Relaxed structures: ScAuAl

One point defect at a time was put into ScAuAl: Al vacancy; Al-on-Sc antisite. The perfect cell has 36 atoms. Its lattice was held, and the atoms relaxed.

A neutral Al vacancy in ScAuAl (P-62c), 36-atom cell, relaxed in PBEsol (doubtful: the k-mesh, or the interpolation on it, may be too coarse):
{"group": "C2", "cell": {"a": 12.322, "b": 7.114, "c": 14.873, "beta": 90.0}, "sites": [["Al", "2b", 0, 0.2545, 0.5], ["Al", "4c", 0.0016, 0.2572, 0.2469], ["Al", "4c", 0.1272, 0.8724, 0.754], ["Al", "4c", 0.1275, 0.8729, 0.5], ["Al", "4c", 0.1278, 0.8638, 0.0001], ["Al", "4c", 0.1284, 0.8715, 0.2466], ["Au", "4c", 0.0003, 0.9993, 0.3719], ["Au", "4c", 0.0009, 0.0088, 0.118], ["Au", "4c", 0.1661, 0.5002, 0.741], ["Au", "4c", 0.1664, 0.5008, 0.5098], ["Au", "4c", 0.1679, 0.5015, 0.2382], ["Au", "4c", 0.1724, 0.5013, 0.0108], ["Sc", "4c", 0.0071, 0.5853, 0.8789], ["Sc", "4c", 0.0076, 0.5933, 0.3737], ["Sc", "4c", 0.1966, 0.2163, 0.875], ["Sc", "4c", 0.1999, 0.215, 0.3747], ["Sc", "4c", 0.2063, 0.1932, 0.6252], ["Sc", "4c", 0.2072, 0.1909, 0.1258]]}

A neutral Al-on-Sc antisite in ScAuAl (P-62c), 36-atom cell, relaxed in PBEsol (doubtful: the k-mesh, or the interpolation on it, may be too coarse):
36
Lattice="7.1141 0 0 -3.557 6.161 0 0 0 14.8733" pbc="T T T"
Al 0.951 1.594 0.015
Au -0.043 4.071 0.018
Al 4.466 4.581 0.049
Al 1.701 6.143 0.007
Au 3.624 2.076 0.167
Au 7.084 0.042 1.859
Al -1.353 2.432 1.859
Sc 2.07 3.702 1.859
Sc -0.687 6.119 1.859
Au 3.624 2.076 3.551
Al 0.951 1.594 3.703
Au -0.043 4.071 3.7
Al 4.466 4.581 3.67
Al 1.701 6.143 3.711
Au -0.005 0.012 5.549
Sc 2.152 3.628 5.549
Sc 2.894 0.041 5.552
Sc 5.619 2.486 5.569
Al 5.281 0.004 7.427
Al 0.917 1.587 7.428
Au -0.002 4.112 7.395
Al 4.465 4.583 7.42
Au 3.554 2.057 7.532
Au 7.111 0.001 9.296
Sc -1.407 2.512 9.296
Sc 2.083 3.69 9.296
Sc -0.682 6.125 9.296
Au 3.554 2.057 11.06
Al 5.281 0.004 11.164
Al 0.917 1.587 11.163
Au -0.002 4.112 11.197
Al 4.465 4.583 11.171
Au -0.005 0.012 13.043
Sc 2.894 0.041 13.039
Sc 5.619 2.486 13.023
Sc 2.152 3.628 13.043
